Relaxed structures: HfZr2TiN2

In HfZr2TiN2, one N atom in 8 (next to 2 Hf, 2 Ti and 2 Zr) was replaced by C, O or S. All runs used one cell of 24 atoms, in which the atoms and the lattice relaxed.

HfZr2TiN2 (Amm2), relaxed in r2SCAN (VASP):
{"group": "Amm2", "cell": {"a": 3.222, "b": 7.676, "c": 7.266}, "sites": [["Hf", "2b", 0.5, 0, 0.2017], ["N", "2a", 0, 0, 0.9888], ["N", "2b", 0.5, 0, 0.5075], ["Ti", "2b", 0.5, 0, 0.7995], ["Zr", "4d", 0, 0.206, 0.5012]]}

C substituting for N (next to 2 Hf, 2 Ti and 2 Zr) in HfZr2TiN2 (Amm2), 1 in 8, relaxed in r2SCAN (VASP):
{"group": "Imm2", "cell": {"a": 7.689, "b": 12.946, "c": 7.275}, "sites": [["C", "2a", 0, 0, 0.9829], ["Hf", "4d", 0, 0.1267, 0.2023], ["Hf", "4d", 0, 0.3753, 0.2018], ["N", "2b", 0, 0.5, 0.9885], ["N", "4d", 0, 0.1238, 0.5079], ["N", "4d", 0, 0.2507, 0.9901], ["N", "4d", 0, 0.3739, 0.5073], ["Ti", "4d", 0, 0.1292, 0.799], ["Ti", "4d", 0, 0.3749, 0.7994], ["Zr", "4c", 0.2041, 0.5, 0.5017], ["Zr", "4c", 0.2067, 0, 0.5018], ["Zr", "8e", 0.2053, 0.2493, 0.5015]]}

C substituting for N (next to 2 Hf, 2 Ti and 2 Zr) in HfZr2TiN2 (Amm2), 1 in 8, relaxed in PBEsol (VASP):
{"group": "Imm2", "cell": {"a": 7.63, "b": 12.845, "c": 7.222}, "sites": [["C", "2a", 0, 0, 0.017], ["Hf", "4d", 0, 0.1267, 0.7977], ["Hf", "4d", 0, 0.3754, 0.798], ["N", "2b", 0, 0.5, 0.0121], ["N", "4d", 0, 0.1241, 0.4919], ["N", "4d", 0, 0.2508, 0.0108], ["N", "4d", 0, 0.3738, 0.4921], ["Ti", "4d", 0, 0.1289, 0.2017], ["Ti", "4d", 0, 0.3751, 0.2009], ["Zr", "4c", 0.204, 0.5, 0.4977], ["Zr", "4c", 0.2063, 0, 0.4978], ["Zr", "8e", 0.2056, 0.2494, 0.4984]]}

O substituting for N (next to 2 Hf, 2 Ti and 2 Zr) in HfZr2TiN2 (Amm2), 1 in 8, relaxed in r2SCAN (VASP):
{"group": "Imm2", "cell": {"a": 7.681, "b": 12.886, "c": 7.261}, "sites": [["Hf", "4d", 0, 0.126, 0.7961], ["Hf", "4d", 0, 0.3748, 0.7986], ["N", "2b", 0, 0.5, 0.0114], ["N", "4d", 0, 0.126, 0.4929], ["N", "4d", 0, 0.2504, 0.0109], ["N", "4d", 0, 0.3763, 0.4922], ["O", "2a", 0, 0, 0.0092], ["Ti", "4d", 0, 0.1265, 0.2034], ["Ti", "4d", 0, 0.3744, 0.2], ["Zr", "4c", 0.2053, 0, 0.4991], ["Zr", "4c", 0.2056, 0.5, 0.4992], ["Zr", "8e", 0.2063, 0.2509, 0.4986]]}

S substituting for N (next to 2 Hf, 2 Ti and 2 Zr) in HfZr2TiN2 (Amm2), 1 in 8, relaxed in r2SCAN (VASP):
{"group": "Imm2", "cell": {"a": 7.774, "b": 13.08, "c": 7.327}, "sites": [["Hf", "4d", 0, 0.1339, 0.2087], ["Hf", "4d", 0, 0.3766, 0.2017], ["N", "2b", 0, 0.5, 0.9919], ["N", "4d", 0, 0.1235, 0.507], ["N", "4d", 0, 0.2534, 0.9931], ["N", "4d", 0, 0.3729, 0.5072], ["S", "2a", 0, 0, 0.9688], ["Ti", "4d", 0, 0.1446, 0.7886], ["Ti", "4d", 0, 0.3765, 0.8016], ["Zr", "4c", 0.1908, 0.5, 0.5079], ["Zr", "4c", 0.2071, 0, 0.5009], ["Zr", "8e", 0.2042, 0.2503, 0.5014]]}

S substituting for N (next to 2 Hf, 2 Ti and 2 Zr) in HfZr2TiN2 (Amm2), 1 in 8, relaxed in PBEsol (VASP):
{"group": "Imm2", "cell": {"a": 7.709, "b": 12.975, "c": 7.279}, "sites": [["Hf", "4d", 0, 0.1339, 0.2084], ["Hf", "4d", 0, 0.3767, 0.202], ["N", "2b", 0, 0.5, 0.9909], ["N", "4d", 0, 0.1242, 0.5067], ["N", "4d", 0, 0.2538, 0.9921], ["N", "4d", 0, 0.3727, 0.5081], ["S", "2a", 0, 0, 0.9693], ["Ti", "4d", 0, 0.1439, 0.7878], ["Ti", "4d", 0, 0.3765, 0.8017], ["Zr", "4c", 0.1906, 0.5, 0.5084], ["Zr", "4c", 0.2062, 0, 0.5021], ["Zr", "8e", 0.2046, 0.2504, 0.5013]]}
